Relaxed structures: Ru4Cu

Biaxial strain was applied to Ru4Cu in the (001) plane. Positive strain is tensile. Indices refer to the conventional cell of the ordered crystal (Immm). On the cubic axes of the simpler crystal in which Cu and Ru aren't told apart, (001) is of the type {110}. The atoms and the rest of the lattice relaxed, so that the only stress is the imposed one.

Ru4Cu (Immm), -2.4% biaxial strain in the (001) plane, relaxed in r2SCAN (VASP):
{"group": "Immm", "cell": {"a": 2.627, "b": 3.636, "c": 13.503}, "sites": [["Cu", "2a", 0, 0, 0], ["Ru", "4i", 0, 0, 0.1944], ["Ru", "4i", 0, 0, 0.3988]]}

Ru4Cu (Immm), -2.4% biaxial strain in the (001) plane, relaxed in PBEsol (VASP):
{"group": "Immm", "cell": {"a": 2.611, "b": 3.619, "c": 13.408}, "sites": [["Cu", "2a", 0, 0, 0], ["Ru", "4i", 0, 0, 0.1954], ["Ru", "4i", 0, 0, 0.3989]]}

Ru4Cu (Immm), -1.2% biaxial strain in the (001) plane, relaxed in r2SCAN (VASP):
{"group": "Immm", "cell": {"a": 2.659, "b": 3.681, "c": 13.363}, "sites": [["Cu", "2a", 0, 0, 0], ["Ru", "4i", 0, 0, 0.1947], ["Ru", "4i", 0, 0, 0.3989]]}

Ru4Cu (Immm), -1.2% biaxial strain in the (001) plane, relaxed in PBEsol (VASP):
{"group": "Immm", "cell": {"a": 2.643, "b": 3.664, "c": 13.274}, "sites": [["Cu", "2a", 0, 0, 0], ["Ru", "4i", 0, 0, 0.1954], ["Ru", "4i", 0, 0, 0.399]]}

Ru4Cu (Immm), +1.2% biaxial strain in the (001) plane, relaxed in r2SCAN (VASP):
{"group": "Immm", "cell": {"a": 2.724, "b": 3.77, "c": 13.125}, "sites": [["Cu", "2a", 0, 0, 0], ["Ru", "4i", 0, 0, 0.195], ["Ru", "4i", 0, 0, 0.3994]]}

Ru4Cu (Immm), +1.2% biaxial strain in the (001) plane, relaxed in PBEsol (VASP):
{"group": "Immm", "cell": {"a": 2.707, "b": 3.753, "c": 13.046}, "sites": [["Cu", "2a", 0, 0, 0], ["Ru", "4i", 0, 0, 0.1957], ["Ru", "4i", 0, 0, 0.3994]]}

Ru4Cu (Immm), +2.4% biaxial strain in the (001) plane, relaxed in r2SCAN (VASP):
{"group": "Immm", "cell": {"a": 2.756, "b": 3.815, "c": 13.011}, "sites": [["Cu", "2a", 0, 0, 0], ["Ru", "4i", 0, 0, 0.1954], ["Ru", "4i", 0, 0, 0.3999]]}

Ru4Cu (Immm), +2.4% biaxial strain in the (001) plane, relaxed in PBEsol (VASP):
{"group": "Immm", "cell": {"a": 2.739, "b": 3.797, "c": 12.937}, "sites": [["Cu", "2a", 0, 0, 0], ["Ru", "4i", 0, 0, 0.1959], ["Ru", "4i", 0, 0, 0.3998]]}

Ru4Cu (Immm), +2.4% biaxial strain in the (001) plane, other dimensions held, relaxed in r2SCAN (VASP):
{"group": "Immm", "cell": {"a": 2.756, "b": 3.815, "c": 13.24}, "sites": [["Cu", "2a", 0, 0, 0], ["Ru", "4i", 0, 0, 0.1948], ["Ru", "4i", 0, 0, 0.3986]]}

Ru4Cu (Immm), +2.4% biaxial strain in the (001) plane, other dimensions held, relaxed in PBEsol (VASP):
{"group": "Immm", "cell": {"a": 2.739, "b": 3.797, "c": 13.155}, "sites": [["Cu", "2a", 0, 0, 0], ["Ru", "4i", 0, 0, 0.1955], ["Ru", "4i", 0, 0, 0.3987]]}
